Computed properties of Mg3Hg3S5Se (P3m1)

This crystal was built from Mg3Pb3S5Se (P3m1; itself made from PbS by substitution) by replacing Pb by Hg.

We optimised the atoms and lattice with plane-wave PBEsol in VASP, keeping the symmetry. For comparison we relaxed it with the machine-learned potential PET-OMAD-S.

Computing times, on virtual CPUs of a shared server
Method | k-points | One run
PBEsol (VASP) | 9×9×2 | 3.2 min on 1 CPU
PET-OMAD-S | n/a | under 1 s on 1 CPU
One run is the wall time to compute the 12-atom cell from scratch, at fixed geometry with those k-points, plus any analysis of its bands, orbitals and charges, which differs between methods.

A machine-learned potential finds that this structure, once disturbed, distorts and gains at least 83 meV per atom. The density of states is a broadened average over interpolated bands, and can be 20% or more from the value at the Fermi level itself. The formation energy's elemental references include the S8 molecule.

Property | PBEsol | PET-OMAD-S
Formation energy (eV/atom) | −0.697 | −0.712
Volume per atom (Å³) | 19.52 | 19.38
Density of states within 0.4 eV of E_F (states/eV per atom) | 0.14 | n/a

It has no band gap in PBEsol, and the states at the Fermi level are mainly S p and Se p. Local-orbital PBE in the program CP2K has no result, as it failed a test of convergence.

At 0 K, PET-OMAD-S finds it unstable, with imaginary vibration at the zone centre (down to 75i cm⁻¹).

data_Mg3Hg3S5Se
_symmetry_space_group_name_H-M 'P3m1'
_symmetry_Int_Tables_number 156
_cell_length_a 3.799
_cell_length_b 3.799
_cell_length_c 18.735
_cell_angle_alpha 90
_cell_angle_beta 90
_cell_angle_gamma 120
loop_
_atom_site_label
_atom_site_fract_x
_atom_site_fract_y
_atom_site_fract_z
Mg1 0 0 0.0027
Mg2 0.3333 0.6667 0.33
Mg3 0.3333 0.6667 0.8464
S1 0.3333 0.6667 0.0774
S2 0 0 0.2519
S3 0.6667 0.3333 0.4051
S4 0.3333 0.6667 0.5795
S5 0.6667 0.3333 0.9226
Se1 0 0 0.7597
Hg1 0.6667 0.3333 0.1662
Hg2 0 0 0.4937
Hg3 0.6667 0.3333 0.6648